Relaxed structures: CoSi2

In CoSi2, one Co atom in 8 was replaced by Ge, Sn or Sb. All runs used one cell of 24 atoms, in which the atoms and the lattice relaxed.

Ge substituting for Co in CoSi2 (Fm-3m), 1 in 8, relaxed in r2SCAN:
{"group": "Fm-3m", "cell": {"a": 10.758}, "sites": [["Co", "4b", 0, 0, 0.5], ["Co", "24d", 0, 0.25, 0.25], ["Ge", "4a", 0, 0, 0], ["Si", "32f", 0.1227, 0.1227, 0.3773], ["Si", "32f", 0.1353, 0.1353, 0.1353]]}

Ge substituting for Co in CoSi2 (Fm-3m), 1 in 8, relaxed in PBEsol:
{"group": "Fm-3m", "cell": {"a": 10.761}, "sites": [["Co", "4b", 0, 0, 0.5], ["Co", "24d", 0, 0.25, 0.25], ["Ge", "4a", 0, 0, 0], ["Si", "32f", 0.1227, 0.1227, 0.3773], ["Si", "32f", 0.1352, 0.1352, 0.1352]]}

Ge substituting for Co in CoSi2 (Fm-3m), 1 in 8, relaxed in r2SCAN+rVV10:
{"group": "Fm-3m", "cell": {"a": 10.741}, "sites": [["Co", "4b", 0, 0, 0.5], ["Co", "24d", 0, 0.25, 0.25], ["Ge", "4a", 0, 0, 0], ["Si", "32f", 0.1227, 0.1227, 0.3773], ["Si", "32f", 0.1352, 0.1352, 0.1352]]}

Ge substituting for Co in CoSi2 (Fm-3m), 1 in 8, relaxed in HSE03:
{"group": "Fm-3m", "cell": {"a": 10.734}, "sites": [["Co", "4b", 0, 0, 0.5], ["Co", "24d", 0, 0.25, 0.25], ["Ge", "4a", 0, 0, 0], ["Si", "32f", 0.1226, 0.1226, 0.3774], ["Si", "32f", 0.1354, 0.1354, 0.1354]]}

Ge substituting for Co in CoSi2 (Fm-3m), 1 in 8, relaxed in HSE06:
{"group": "Fm-3m", "cell": {"a": 10.723}, "sites": [["Co", "4b", 0, 0, 0.5], ["Co", "24d", 0, 0.25, 0.25], ["Ge", "4a", 0, 0, 0], ["Si", "32f", 0.1225, 0.1225, 0.3775], ["Si", "32f", 0.1354, 0.1354, 0.1354]]}

Sn substituting for Co in CoSi2 (Fm-3m), 1 in 8, relaxed in r2SCAN:
{"group": "I-42m", "cell": {"a": 7.684, "c": 10.867}, "sites": [["Co", "2b", 0, 0, 0.5], ["Co", "4c", 0, 0.5, 0], ["Co", "8i", 0.2498, 0.2498, 0.75], ["Si", "16j", 0.0002, 0.2796, 0.1398], ["Si", "16j", 0.0002, 0.2442, 0.3779], ["Sn", "2a", 0, 0, 0]]}

Sn substituting for Co in CoSi2 (Fm-3m), 1 in 8, relaxed in PBEsol:
{"group": "I-42m", "cell": {"a": 7.685, "c": 10.87}, "sites": [["Co", "2b", 0, 0, 0.5], ["Co", "4c", 0, 0.5, 0], ["Co", "8i", 0.2499, 0.2499, 0.2499], ["Si", "16j", 0.0001, 0.244, 0.622], ["Si", "16j", 0.0002, 0.2795, 0.8603], ["Sn", "2a", 0, 0, 0]]}

Sn substituting for Co in CoSi2 (Fm-3m), 1 in 8, relaxed in r2SCAN+rVV10:
{"group": "I-42m", "cell": {"a": 7.671, "c": 10.848}, "sites": [["Co", "2b", 0, 0, 0.5], ["Co", "4c", 0, 0.5, 0], ["Co", "8i", 0.2497, 0.2497, 0.25], ["Si", "16j", 0.0002, 0.2441, 0.622], ["Si", "16j", 0.0003, 0.2794, 0.8603], ["Sn", "2a", 0, 0, 0]]}

Sn substituting for Co in CoSi2 (Fm-3m), 1 in 8, relaxed in HSE03:
{"group": "I-42m", "cell": {"a": 7.666, "c": 10.84}, "sites": [["Co", "2b", 0, 0, 0.5], ["Co", "4c", 0, 0.5, 0], ["Co", "8i", 0.2497, 0.2497, 0.7501], ["Si", "16j", 0.0002, 0.244, 0.378], ["Si", "16j", 0.0004, 0.2798, 0.1399], ["Sn", "2a", 0, 0, 0]]}

Sn substituting for Co in CoSi2 (Fm-3m), 1 in 8, relaxed in HSE06:
{"group": "I-42m", "cell": {"a": 7.656, "c": 10.826}, "sites": [["Co", "2b", 0, 0, 0.5], ["Co", "4c", 0, 0.5, 0], ["Co", "8i", 0.2492, 0.2492, 0.7502], ["Si", "16j", 0.0005, 0.2439, 0.3781], ["Si", "16j", 0.0008, 0.2798, 0.1399], ["Sn", "2a", 0, 0, 0]]}

Sb substituting for Co in CoSi2 (Fm-3m), 1 in 8, relaxed in r2SCAN:
{"group": "Fm-3m", "cell": {"a": 10.88}, "sites": [["Co", "4b", 0, 0, 0.5], ["Co", "24d", 0, 0.25, 0.25], ["Sb", "4a", 0, 0, 0], ["Si", "32f", 0.1217, 0.1217, 0.3783], ["Si", "32f", 0.1408, 0.1408, 0.1408]]}

Sb substituting for Co in CoSi2 (Fm-3m), 1 in 8, relaxed in PBEsol:
{"group": "Fm-3m", "cell": {"a": 10.88}, "sites": [["Co", "4b", 0, 0, 0.5], ["Co", "24d", 0, 0.25, 0.25], ["Sb", "4a", 0, 0, 0], ["Si", "32f", 0.1217, 0.1217, 0.3783], ["Si", "32f", 0.1407, 0.1407, 0.1407]]}

Sb substituting for Co in CoSi2 (Fm-3m), 1 in 8, relaxed in r2SCAN+rVV10:
{"group": "Fm-3m", "cell": {"a": 10.862}, "sites": [["Co", "4b", 0, 0, 0.5], ["Co", "24d", 0, 0.25, 0.25], ["Sb", "4a", 0, 0, 0], ["Si", "32f", 0.1217, 0.1217, 0.3783], ["Si", "32f", 0.1407, 0.1407, 0.1407]]}

Sb substituting for Co in CoSi2 (Fm-3m), 1 in 8, relaxed in HSE03:
{"group": "Fm-3m", "cell": {"a": 10.854}, "sites": [["Co", "4b", 0, 0, 0.5], ["Co", "24d", 0, 0.25, 0.25], ["Sb", "4a", 0, 0, 0], ["Si", "32f", 0.1216, 0.1216, 0.3784], ["Si", "32f", 0.1408, 0.1408, 0.1408]]}

Sb substituting for Co in CoSi2 (Fm-3m), 1 in 8, relaxed in HSE06:
{"group": "Fm-3m", "cell": {"a": 10.842}, "sites": [["Co", "4b", 0, 0, 0.5], ["Co", "24d", 0, 0.25, 0.25], ["Sb", "4a", 0, 0, 0], ["Si", "32f", 0.1216, 0.1216, 0.3784], ["Si", "32f", 0.1408, 0.1408, 0.1408]]}
